Relaxed structures: AuSn4

Biaxial strain was applied to AuSn4 in the (001) plane. Positive strain is tensile. The atoms and the rest of the lattice relaxed, so that the only stress is the imposed one.

AuSn4 (Ccce), relaxed in AM05 (VASP):
{"group": "Ccce", "origin": 2, "cell": {"a": 6.501, "b": 11.708, "c": 6.524}, "sites": [["Au", "4b", 0, 0.25, 0.75], ["Sn", "16i", 0.1624, 0.1202, 0.0829]]}

AuSn4 (Ccce), relaxed in r2SCAN+D3(BJ) (our DFT code):
{"group": "Ccce", "origin": 2, "cell": {"a": 6.453, "b": 11.927, "c": 6.491}, "sites": [["Au", "4b", 0, 0.25, 0.75], ["Sn", "16i", 0.1657, 0.1181, 0.0834]]}

AuSn4 (Ccce), relaxed in HSE03+SOC (our DFT code):
{"group": "Ccce", "origin": 2, "cell": {"a": 6.563, "b": 11.807, "c": 6.555}, "sites": [["Au", "4b", 0, 0.25, 0.75], ["Sn", "16i", 0.1632, 0.1201, 0.0844]]}

AuSn4 (Ccce), relaxed in optB88-vdW (SIESTA):
{"group": "Ccce", "origin": 2, "cell": {"a": 6.714, "b": 11.957, "c": 6.753}, "sites": [["Au", "4b", 0, 0.25, 0.75], ["Sn", "16i", 0.1617, 0.1203, 0.0841]]}

AuSn4 (Ccce), -0.8% biaxial strain in the (001) plane, relaxed in r2SCAN (our DFT code):
{"group": "Ccce", "origin": 2, "cell": {"a": 6.438, "b": 11.936, "c": 6.574}, "sites": [["Au", "4b", 0, 0.25, 0.75], ["Sn", "16i", 0.1651, 0.1186, 0.0833]]}

AuSn4 (Ccce), -0.8% biaxial strain in the (001) plane, relaxed in PBEsol (our DFT code):
{"group": "Ccce", "origin": 2, "cell": {"a": 6.439, "b": 11.67, "c": 6.573}, "sites": [["Au", "4b", 0, 0.25, 0.75], ["Sn", "16i", 0.1611, 0.1195, 0.0825]]}

AuSn4 (Ccce), -0.8% biaxial strain in the (001) plane, relaxed in r2SCAN+D3(BJ) (our DFT code):
{"group": "Ccce", "origin": 2, "cell": {"a": 6.402, "b": 11.83, "c": 6.534}, "sites": [["Au", "4b", 0, 0.25, 0.75], ["Sn", "16i", 0.1638, 0.1181, 0.0831]]}

AuSn4 (Ccce), -0.8% biaxial strain in the (001) plane, relaxed in HSE03+SOC (our DFT code):
{"group": "Ccce", "origin": 2, "cell": {"a": 6.51, "b": 11.712, "c": 6.601}, "sites": [["Au", "4b", 0, 0.25, 0.75], ["Sn", "16i", 0.1615, 0.12, 0.0838]]}

AuSn4 (Ccce), +0.8% biaxial strain in the (001) plane, relaxed in r2SCAN (our DFT code):
{"group": "Ccce", "origin": 2, "cell": {"a": 6.542, "b": 12.128, "c": 6.487}, "sites": [["Au", "4b", 0, 0.25, 0.75], ["Sn", "16i", 0.1686, 0.1187, 0.0841]]}

AuSn4 (Ccce), +0.8% biaxial strain in the (001) plane, relaxed in PBEsol (our DFT code):
{"group": "Ccce", "origin": 2, "cell": {"a": 6.542, "b": 11.859, "c": 6.472}, "sites": [["Au", "4b", 0, 0.25, 0.75], ["Sn", "16i", 0.1647, 0.1195, 0.0832]]}

AuSn4 (Ccce), +0.8% biaxial strain in the (001) plane, relaxed in r2SCAN+D3(BJ) (our DFT code):
{"group": "Ccce", "origin": 2, "cell": {"a": 6.505, "b": 12.02, "c": 6.448}, "sites": [["Au", "4b", 0, 0.25, 0.75], ["Sn", "16i", 0.1675, 0.1181, 0.0839]]}

AuSn4 (Ccce), +0.8% biaxial strain in the (001) plane, relaxed in HSE03+SOC (our DFT code):
{"group": "Ccce", "origin": 2, "cell": {"a": 6.615, "b": 11.901, "c": 6.511}, "sites": [["Au", "4b", 0, 0.25, 0.75], ["Sn", "16i", 0.1647, 0.1202, 0.0847]]}

AuSn4 (Ccce), +1.6% biaxial strain in the (001) plane, relaxed in r2SCAN (our DFT code):
{"group": "Ccce", "origin": 2, "cell": {"a": 6.594, "b": 12.225, "c": 6.435}, "sites": [["Au", "4b", 0, 0.25, 0.75], ["Sn", "16i", 0.1704, 0.1186, 0.0846]]}

AuSn4 (Ccce), +1.6% biaxial strain in the (001) plane, relaxed in PBEsol (our DFT code):
{"group": "Ccce", "origin": 2, "cell": {"a": 6.594, "b": 11.953, "c": 6.415}, "sites": [["Au", "4b", 0, 0.25, 0.75], ["Sn", "16i", 0.1667, 0.1194, 0.0838]]}

AuSn4 (Ccce), +1.6% biaxial strain in the (001) plane, relaxed in AM05 (VASP):
{"group": "Ccce", "origin": 2, "cell": {"a": 6.606, "b": 11.892, "c": 6.421}, "sites": [["Au", "4b", 0, 0.25, 0.75], ["Sn", "16i", 0.1661, 0.1202, 0.0838]]}

AuSn4 (Ccce), +1.6% biaxial strain in the (001) plane, relaxed in r2SCAN+D3(BJ) (our DFT code):
{"group": "Ccce", "origin": 2, "cell": {"a": 6.557, "b": 12.116, "c": 6.402}, "sites": [["Au", "4b", 0, 0.25, 0.75], ["Sn", "16i", 0.1694, 0.1181, 0.0843]]}

AuSn4 (Ccce), +1.6% biaxial strain in the (001) plane, relaxed in TM (VASP):
{"group": "Ccce", "origin": 2, "cell": {"a": 6.604, "b": 11.755, "c": 6.399}, "sites": [["Au", "4b", 0, 0.25, 0.75], ["Sn", "16i", 0.165, 0.1191, 0.0878]]}

AuSn4 (Ccce), +1.6% biaxial strain in the (001) plane, relaxed in HSE06 (our DFT code):
{"group": "Ccce", "origin": 2, "cell": {"a": 6.657, "b": 11.993, "c": 6.464}, "sites": [["Au", "4b", 0, 0.25, 0.75], ["Sn", "16i", 0.1665, 0.1197, 0.085]]}

AuSn4 (Ccce), +1.6% biaxial strain in the (001) plane, relaxed in HSE03+SOC (our DFT code):
{"group": "Ccce", "origin": 2, "cell": {"a": 6.668, "b": 11.995, "c": 6.459}, "sites": [["Au", "4b", 0, 0.25, 0.75], ["Sn", "16i", 0.1666, 0.1201, 0.0852]]}

AuSn4 (Ccce), +1.6% biaxial strain in the (001) plane, relaxed in optB88-vdW (SIESTA):
{"group": "Ccce", "origin": 2, "cell": {"a": 6.823, "b": 12.148, "c": 6.627}, "sites": [["Au", "4b", 0, 0.25, 0.75], ["Sn", "16i", 0.1661, 0.12, 0.0856]]}

AuSn4 (Ccce), +1.6% biaxial strain in the (001) plane, other dimensions held, relaxed in r2SCAN (our DFT code):
{"group": "Ccce", "origin": 2, "cell": {"a": 6.594, "b": 12.225, "c": 6.533}, "sites": [["Au", "4b", 0, 0.25, 0.75], ["Sn", "16i", 0.1697, 0.1194, 0.0844]]}

AuSn4 (Ccce), +1.6% biaxial strain in the (001) plane, other dimensions held, relaxed in PBEsol (our DFT code):
{"group": "Ccce", "origin": 2, "cell": {"a": 6.594, "b": 11.953, "c": 6.523}, "sites": [["Au", "4b", 0, 0.25, 0.75], ["Sn", "16i", 0.1656, 0.1204, 0.0833]]}

AuSn4 (Ccce), +1.6% biaxial strain in the (001) plane, other dimensions held, relaxed in r2SCAN+D3(BJ) (our DFT code):
{"group": "Ccce", "origin": 2, "cell": {"a": 6.557, "b": 12.116, "c": 6.492}, "sites": [["Au", "4b", 0, 0.25, 0.75], ["Sn", "16i", 0.1687, 0.1187, 0.084]]}

AuSn4 (Ccce), +1.6% biaxial strain in the (001) plane, other dimensions held, relaxed in HSE03+SOC (our DFT code):
{"group": "Ccce", "origin": 2, "cell": {"a": 6.668, "b": 11.995, "c": 6.555}, "sites": [["Au", "4b", 0, 0.25, 0.75], ["Sn", "16i", 0.1656, 0.121, 0.0848]]}
